Relaxed structures: Mn2FeCo

Biaxial strain was applied to Mn2FeCo in the (110) plane. Positive strain is tensile. The atoms and the rest of the lattice relaxed, so that the only stress is the imposed one.

Mn2FeCo (P4mm), -1.5% biaxial strain in the (110) plane, spin-polarized, relaxed in PBE (VASP):
{"group": "Cmm2", "cell": {"a": 3.92, "b": 4.019, "c": 5.692}, "sites": [["Co", "2a", 0, 0, 0.5044], ["Fe", "2b", 0, 0.5, 0.7485], ["Mn", "2a", 0, 0, 0.0007], ["Mn", "2b", 0, 0.5, 0.2465]]}

Mn2FeCo (P4mm), -0.75% biaxial strain in the (110) plane, spin-polarized, relaxed in PBE (VASP):
{"group": "Cmm2", "cell": {"a": 3.95, "b": 4.0, "c": 5.736}, "sites": [["Co", "2a", 0, 0, 0.5047], ["Fe", "2b", 0, 0.5, 0.7483], ["Mn", "2a", 0, 0, 0.0004], ["Mn", "2b", 0, 0.5, 0.2465]]}

Mn2FeCo (P4mm), +0.75% biaxial strain in the (110) plane, spin-polarized, relaxed in PBE (VASP):
{"group": "Cmm2", "cell": {"a": 3.96, "b": 4.01, "c": 5.822}, "sites": [["Co", "2a", 0, 0, 0.4945], ["Fe", "2b", 0, 0.5, 0.2521], ["Mn", "2a", 0, 0, 0.0001], ["Mn", "2b", 0, 0.5, 0.7534]]}

Mn2FeCo (P4mm), +1.5% biaxial strain in the (110) plane, spin-polarized, relaxed in PBE (VASP):
{"group": "Cmm2", "cell": {"a": 3.941, "b": 4.039, "c": 5.866}, "sites": [["Co", "2a", 0, 0, 0.4941], ["Fe", "2b", 0, 0.5, 0.2522], ["Mn", "2a", 0, 0, 0.0004], ["Mn", "2b", 0, 0.5, 0.7533]]}

Mn2FeCo (P4mm), +1.5% biaxial strain in the (110) plane, other dimensions held, spin-polarized, relaxed in PBE (VASP):
{"group": "Cmm2", "cell": {"a": 3.98, "b": 4.039, "c": 5.866}, "sites": [["Co", "2a", 0, 0, 0.4938], ["Fe", "2b", 0, 0.5, 0.2524], ["Mn", "2a", 0, 0, 0.0007], ["Mn", "2b", 0, 0.5, 0.7532]]}
